Relaxed structures: ZrO2

In ZrO2, one O atom in 16 was replaced by H, N or F. All runs used one cell of 24 atoms, in which the atoms and the lattice relaxed.

H substituting for O in ZrO2 (P42/nmc), 1 in 16, spin-polarized, relaxed in PBEsol (VASP):
24
Lattice="0 0 -7.2143 -7.1314 0 0 3.5657 5.1385 -3.6071" pbc="T T T"
Zr -3.566 5.113 -10.768
O -3.566 4.02 -9.018
O 0 4.06 -9.018
O -5.365 1.061 -7.282
O -1.767 1.061 -7.282
Zr -3.566 5.113 -7.268
O -1.794 3.638 -7.197
O 1.794 3.638 -7.197
Zr 0 5.136 -7.184
O -3.566 1.529 -5.411
O 0 1.483 -5.411
Zr -1.777 2.604 -5.411
Zr 1.777 2.604 -5.411
O 0 4.049 -5.411
O -3.566 4.202 -5.411
O -1.794 3.638 -3.625
O 1.794 3.638 -3.625
Zr 0 5.136 -3.637
O -5.365 1.061 -3.54
O -1.767 1.061 -3.54
O -3.566 1.47 -1.804
H 0 1.525 -1.804
Zr -1.75 2.547 -1.804
Zr 1.75 2.547 -1.804

N substituting for O in ZrO2 (P42/nmc), 1 in 16, spin-polarized, relaxed in PBEsol (VASP) (doubtful: the cells may differ in a second way, such as a distortion that only some of them made, so their differences needn't come from the stated change):
24
Lattice="0 -0.0258 -7.6452 -6.8783 0 0 3.4392 5.1572 -3.8039" pbc="T T T"
Zr -3.453 5.069 -11.219
Zr -0.013 5.068 -11.225
O -3.453 4.143 -9.359
O -0.013 4.137 -9.352
Zr -1.751 2.64 -9.291
Zr 1.724 2.64 -9.291
O -5.189 0.92 -8.011
O -1.716 0.92 -8.011
O -1.731 3.59 -7.424
O 1.704 3.59 -7.424
Zr -3.453 5.062 -7.407
Zr -0.013 5.094 -7.401
O -0.013 1.644 -6.112
O -3.453 1.652 -6.149
Zr -1.727 2.634 -5.494
Zr 1.701 2.634 -5.494
O -3.453 4.147 -5.508
O -0.013 4.147 -5.518
O -5.16 0.921 -4.242
O -1.745 0.921 -4.242
O -1.715 3.578 -3.607
O 1.688 3.578 -3.607
O -3.453 1.638 -2.27
N -0.013 1.589 -2.251

F substituting for O in ZrO2 (P42/nmc), 1 in 16, relaxed in PBEsol (VASP):
24
Lattice="0 0 -7.2375 -7.1894 0 0 3.5947 5.1411 -3.6187" pbc="T T T"
Zr -3.595 5.098 -10.815
Zr -5.306 2.62 -9.047
Zr -1.883 2.62 -9.047
O -3.595 4.008 -9.047
O 0 4.066 -9.047
O -5.421 1.068 -7.302
O -1.768 1.068 -7.302
Zr -3.595 5.098 -7.278
O -1.809 3.633 -7.235
O 1.809 3.633 -7.235
O -3.595 1.523 -5.428
O 0 1.455 -5.428
Zr -1.781 2.575 -5.428
Zr 1.781 2.575 -5.428
O 0 4.059 -5.428
O -3.595 4.16 -5.428
Zr -3.595 0.001 -3.616
O -5.421 1.068 -3.554
O -1.768 1.068 -3.554
O -1.809 3.633 -3.622
O 1.809 3.633 -3.622
O -3.595 1.485 -1.809
F 0 1.547 -1.809
Zr -3.595 0.001 -0.003
